Relaxed structures: SrCaPd4Sn2

In SrCaPd4Sn2, one Sn atom in 8 was replaced by Ga, In or Sb. All runs used one cell of 32 atoms, in which the atoms and the lattice relaxed.

SrCaPd4Sn2 (P-6m2), relaxed in r2SCAN (VASP):
{"group": "P-6m2", "cell": {"a": 4.593, "c": 9.792}, "sites": [["Ca", "1d", "1/3", "2/3", 0.5], ["Pd", "2g", 0, 0, 0.3239], ["Pd", "2h", "1/3", "2/3", 0.2034], ["Sn", "2i", "2/3", "1/3", 0.2634], ["Sr", "1a", 0, 0, 0]]}

SrCaPd4Sn2 (P-6m2), relaxed in PBEsol (VASP):
{"group": "P-6m2", "cell": {"a": 4.556, "c": 9.599}, "sites": [["Ca", "1d", "1/3", "2/3", 0.5], ["Pd", "2g", 0, 0, 0.3272], ["Pd", "2h", "1/3", "2/3", 0.2006], ["Sn", "2i", "2/3", "1/3", 0.2645], ["Sr", "1a", 0, 0, 0]]}

Ga substituting for Sn in SrCaPd4Sn2 (P-6m2), 1 in 8, relaxed in r2SCAN (VASP):
{"group": "P3m1", "cell": {"a": 9.131, "c": 9.796}, "sites": [["Ca", "1b", "1/3", "2/3", 0.4982], ["Ca", "3d", 0.3274, 0.1637, 0.4999], ["Ga", "1a", 0, 0, 0.2628], ["Pd", "1b", "1/3", "2/3", 0.2002], ["Pd", "1b", "1/3", "2/3", 0.7974], ["Pd", "1c", "2/3", "1/3", 0.3316], ["Pd", "1c", "2/3", "1/3", 0.6709], ["Pd", "3d", 0.1628, 0.3255, 0.3212], ["Pd", "3d", 0.1666, 0.3333, 0.6747], ["Pd", "3d", 0.3254, 0.1627, 0.2056], ["Pd", "3d", 0.3344, 0.1672, 0.7981], ["Sn", "1a", 0, 0, 0.7393], ["Sn", "3d", 0.5002, 0.0004, 0.735], ["Sn", "3d", 0.5004, 0.0007, 0.2644], ["Sr", "1c", "2/3", "1/3", 0.0018], ["Sr", "3d", 0.1658, 0.3316, 0.0004]]}

Ga substituting for Sn in SrCaPd4Sn2 (P-6m2), 1 in 8, relaxed in PBEsol (VASP):
{"group": "P3m1", "cell": {"a": 9.055, "c": 9.635}, "sites": [["Ca", "1b", "1/3", "2/3", 0.4979], ["Ca", "3d", 0.329, 0.1645, 0.4998], ["Ga", "1a", 0, 0, 0.2655], ["Pd", "1b", "1/3", "2/3", 0.1967], ["Pd", "1b", "1/3", "2/3", 0.8006], ["Pd", "1c", "2/3", "1/3", 0.3329], ["Pd", "1c", "2/3", "1/3", 0.6696], ["Pd", "3d", 0.1631, 0.3262, 0.3247], ["Pd", "3d", 0.1668, 0.3337, 0.6716], ["Pd", "3d", 0.3252, 0.1626, 0.2032], ["Pd", "3d", 0.3336, 0.1668, 0.8004], ["Sn", "1a", 0, 0, 0.7361], ["Sn", "3d", 0.5001, 0.0003, 0.7362], ["Sn", "3d", 0.5003, 0.0005, 0.2634], ["Sr", "1c", "2/3", "1/3", 0.0019], ["Sr", "3d", 0.1652, 0.3303, 0.0004]]}

In substituting for Sn in SrCaPd4Sn2 (P-6m2), 1 in 8, relaxed in r2SCAN (VASP):
{"group": "P3m1", "cell": {"a": 9.186, "c": 9.77}, "sites": [["Ca", "1b", "1/3", "2/3", 0.4991], ["Ca", "3d", 0.3331, 0.1666, 0.5005], ["In", "1a", 0, 0, 0.2646], ["Pd", "1b", "1/3", "2/3", 0.1984], ["Pd", "1b", "1/3", "2/3", 0.7971], ["Pd", "1c", "2/3", "1/3", 0.3306], ["Pd", "1c", "2/3", "1/3", 0.6746], ["Pd", "3d", 0.1668, 0.3335, 0.6743], ["Pd", "3d", 0.1678, 0.3356, 0.3241], ["Pd", "3d", 0.3335, 0.1668, 0.7973], ["Pd", "3d", 0.3355, 0.1677, 0.2042], ["Sn", "1a", 0, 0, 0.7359], ["Sn", "3d", 0.0001, 0.5, 0.2633], ["Sn", "3d", 0.0001, 0.5, 0.7365], ["Sr", "1c", "2/3", "1/3", 0.0007], ["Sr", "3d", 0.1666, 0.3331, 0.9996]]}

In substituting for Sn in SrCaPd4Sn2 (P-6m2), 1 in 8, relaxed in PBEsol (VASP):
{"group": "P3m1", "cell": {"a": 9.111, "c": 9.588}, "sites": [["Ca", "1b", "1/3", "2/3", 0.4991], ["Ca", "3d", 0.3355, 0.1677, 0.5002], ["In", "1a", 0, 0, 0.2702], ["Pd", "1b", "1/3", "2/3", 0.1947], ["Pd", "1b", "1/3", "2/3", 0.8008], ["Pd", "1c", "2/3", "1/3", 0.3306], ["Pd", "1c", "2/3", "1/3", 0.6737], ["Pd", "3d", 0.1669, 0.3339, 0.6708], ["Pd", "3d", 0.1682, 0.3363, 0.3281], ["Pd", "3d", 0.3327, 0.1663, 0.7997], ["Pd", "3d", 0.3346, 0.1673, 0.2015], ["Sn", "1a", 0, 0, 0.7309], ["Sn", "3d", 0.0004, 0.5002, 0.2623], ["Sn", "3d", 0.0004, 0.5002, 0.7372], ["Sr", "1c", "2/3", "1/3", 0.0009], ["Sr", "3d", 0.1655, 0.331, 0.9999]]}

Sb substituting for Sn in SrCaPd4Sn2 (P-6m2), 1 in 8, relaxed in r2SCAN (VASP):
{"group": "P3m1", "cell": {"a": 9.182, "c": 9.884}, "sites": [["Ca", "1b", "1/3", "2/3", 0.5006], ["Ca", "3d", 0.3288, 0.1644, 0.4995], ["Pd", "1b", "1/3", "2/3", 0.2067], ["Pd", "1b", "1/3", "2/3", 0.7961], ["Pd", "1c", "2/3", "1/3", 0.3201], ["Pd", "1c", "2/3", "1/3", 0.6756], ["Pd", "3d", 0.1668, 0.3336, 0.6821], ["Pd", "3d", 0.167, 0.334, 0.3194], ["Pd", "3d", 0.334, 0.167, 0.7936], ["Pd", "3d", 0.3344, 0.1672, 0.2056], ["Sb", "1a", 0, 0, 0.2599], ["Sn", "1a", 0, 0, 0.7383], ["Sn", "3d", 0.5002, 0.0003, 0.264], ["Sn", "3d", 0.5002, 0.0004, 0.7364], ["Sr", "1c", "2/3", "1/3", 0.9995], ["Sr", "3d", 0.1658, 0.3315, 0.0005]]}

Sb substituting for Sn in SrCaPd4Sn2 (P-6m2), 1 in 8, relaxed in PBEsol (Quantum ESPRESSO):
{"group": "P3m1", "cell": {"a": 9.104, "c": 9.587}, "sites": [["Ca", "1b", "1/3", "2/3", 0.5008], ["Ca", "3d", 0.3331, 0.1666, 0.4997], ["Pd", "1b", "1/3", "2/3", 0.201], ["Pd", "1b", "1/3", "2/3", 0.8021], ["Pd", "1c", "2/3", "1/3", 0.3236], ["Pd", "1c", "2/3", "1/3", 0.6726], ["Pd", "3d", 0.1667, 0.3335, 0.3279], ["Pd", "3d", 0.1667, 0.3335, 0.6735], ["Pd", "3d", 0.3331, 0.1665, 0.8002], ["Pd", "3d", 0.3331, 0.1666, 0.1988], ["Sb", "1a", 0, 0, 0.2626], ["Sn", "1a", 0, 0, 0.7365], ["Sn", "3d", 0.0002, 0.5001, 0.7386], ["Sn", "3d", 0.0002, 0.5001, 0.2617], ["Sr", "1c", "2/3", "1/3", 0.9995], ["Sr", "3d", 0.1661, 0.3323, 0.0002]]}
